Tetragonal HfVB2 from first principles

HfVB2 was modelled from HfVC2 (P4/mmm; itself made from HfC by substitution) by replacing C by B.

We optimised the atoms and lattice with plane-wave PBEsol, keeping the symmetry. For comparison we relaxed it with the machine-learned potential SevenNet-0.

Computing times, on virtual CPUs of a shared Intel Xeon (Granite Rapids) server
Method | k-points | One run
PBEsol | 12×12×8 | 32 s on 1 CPU
r2SCAN | 12×12×8 | 42 s on 1 CPU
SevenNet-0 | n/a | under 1 s on 1 CPU
One run is the wall time to compute the 4-atom cell from scratch, at fixed geometry with those k-points, plus any analysis of its bands, orbitals and charges, which differs between methods.

The plasma energy is the unscreened one, from the bands' slopes on the Fermi surface, which was sampled on a fine grid of its own, and not on the k-mesh. It is not the plasmon's energy, which is shifted by transitions between bands. Among metals that have been measured, Drude fits to optical data mostly come within 10% of such values for simple and noble metals. They are up to about 40% lower for transition metals and their compounds, and lower still for strongly correlated ones. The mean over directions is a root mean square. Spin-orbit coupling can matter with Hf: in tests on metals with 5d elements, it lowered the plasma energy by 5% typically and 17% at most. The resistivity is only the part that phonons cause in a perfect, ordered crystal, by the Boltzmann equation with harmonic phonons and no thermal expansion. In tests, half of 39 compounds measured 1.2 to 2 times PBEsol's, in part from their defects. A third measured more, carbides often several times as much, and a few somewhat less. Spin-orbit coupling is left out, and can matter with Hf: in tests with Ta, W, Re, Ir and Pt, leaving it out put the resistivity 4 to 36% low. The mean over directions is the inverse of the mean conductivity, and is near a polycrystal's value.

The crystal is tetragonal (P4/mmm). Its primitive cell in JSON:
{"lattice_angstrom": [[3.2105, 0.0, 0.0], [0.0, 3.2105, 0.0], [0.0, 0.0, 4.516]], "species": ["B", "B", "V", "Hf"], "fractional": [[0.0, 0.0, 0.5], [0.5, 0.5, 0.0], [0.5, 0.5, 0.5], [0.0, 0.0, 0.0]]}

At 0 K, PBEsol finds no imaginary vibration in a supercell of 108 atoms.

Formation energy (eV/atom): PBEsol gives −0.309, SevenNet-0 gives −0.096
Volume per atom (Å³): PBEsol gives 11.64, SevenNet-0 gives 12.30
Resistivity from phonons at 300 K (mean over directions), in μΩ cm: PBEsol gives 9.15
Drude plasma energy (mean over directions), in eV: PBEsol gives 5.91

It has no band gap in PBEsol, and the states at the Fermi level are mainly V d, B p and Hf d.